Relaxed structures: CoNi2Si6

Films of CoNi2Si6 with (100) faces were cut to different thicknesses. Each has the bulk's composition, and bare surfaces. Indices refer to the conventional cell of the ordered crystal (Immm). On the cubic axes of the simpler crystal in which Co and Ni aren't told apart, (100) is of the type {110}. The in-plane lattice was held at the bulk's, and all atoms relaxed.

CoNi2Si6 (Immm), relaxed in PBE (VASP):
{"group": "Immm", "cell": {"a": 3.822, "b": 5.382, "c": 11.466}, "sites": [["Co", "2a", 0, 0, 0], ["Ni", "4i", 0, 0, 0.3327], ["Si", "4h", 0, 0.2527, 0.5], ["Si", "8l", 0, 0.2485, 0.165]]}

The (100) surface of CoNi2Si6 (Immm), 3.8 Å film, relaxed in PBE (VASP):
18
Lattice="11.4664 0 0 0 5.3816 0 0 0 14.9109" pbc="T T F"
Ni 1.903 2.691 6.403
Ni 9.564 2.691 6.403
Si 0 1.239 6.523
Co 5.733 2.691 6.453
Si 0 4.143 6.523
Si 3.855 1.29 6.592
Si 7.612 1.29 6.592
Si 3.855 4.091 6.592
Si 7.612 4.091 6.592
Si 1.878 1.4 8.319
Si 9.588 1.4 8.319
Si 1.878 3.981 8.319
Si 9.588 3.981 8.319
Si 5.733 1.452 8.388
Si 5.733 3.929 8.388
Co 0 0 8.458
Ni 3.83 0 8.508
Ni 7.636 0 8.508

The (100) surface of CoNi2Si6 (Immm), 5.7 Å film, relaxed in PBE (VASP):
27
Lattice="11.4664 0 0 0 5.3816 0 0 0 16.8218" pbc="T T F"
Si 0 1.277 6.47
Si 3.839 1.327 6.49
Si 7.627 1.327 6.49
Ni 1.904 2.691 6.528
Co 5.733 2.691 6.546
Ni 9.562 2.691 6.528
Si 0 4.105 6.47
Si 3.839 4.054 6.49
Si 7.627 4.054 6.49
Co 0 0 8.411
Ni 3.812 0 8.411
Ni 7.654 0 8.411
Si 1.879 1.335 8.411
Si 9.587 1.335 8.411
Si 5.733 1.374 8.411
Si 1.879 4.047 8.411
Si 5.733 4.008 8.411
Si 9.587 4.047 8.411
Si 3.839 1.327 10.332
Si 7.627 1.327 10.332
Ni 1.904 2.691 10.294
Co 5.733 2.691 10.276
Ni 9.562 2.691 10.294
Si 3.839 4.054 10.332
Si 7.627 4.054 10.332
Si 0 1.277 10.352
Si 0 4.105 10.352

The (100) surface of CoNi2Si6 (Immm), 7.6 Å film, relaxed in PBE (VASP):
36
Lattice="11.4664 0 0 0 5.3816 0 0 0 18.7327" pbc="T T F"
Ni 1.908 2.691 6.436
Ni 9.558 2.691 6.436
Si 0 1.242 6.473
Si 3.846 1.267 6.497
Si 7.621 1.267 6.497
Co 5.733 2.691 6.489
Si 0 4.139 6.473
Si 3.846 4.115 6.497
Si 7.621 4.115 6.497
Si 1.888 1.346 8.33
Si 9.579 1.346 8.33
Si 1.888 4.035 8.33
Si 9.579 4.035 8.33
Si 5.733 1.382 8.353
Si 5.733 3.999 8.353
Co 0 0 8.484
Ni 3.815 0 8.51
Ni 7.651 0 8.51
Ni 1.918 2.691 10.223
Co 5.733 2.691 10.249
Ni 9.548 2.691 10.223
Si 0 1.309 10.379
Si 3.845 1.344 10.403
Si 7.621 1.344 10.403
Si 3.845 4.037 10.403
Si 7.621 4.037 10.403
Si 0 4.073 10.379
Co 0 0 12.243
Si 1.888 1.424 12.235
Si 9.579 1.424 12.235
Si 1.888 3.958 12.235
Si 9.579 3.958 12.235
Ni 3.825 0 12.297
Ni 7.641 0 12.297
Si 5.733 1.449 12.26
Si 5.733 3.933 12.26
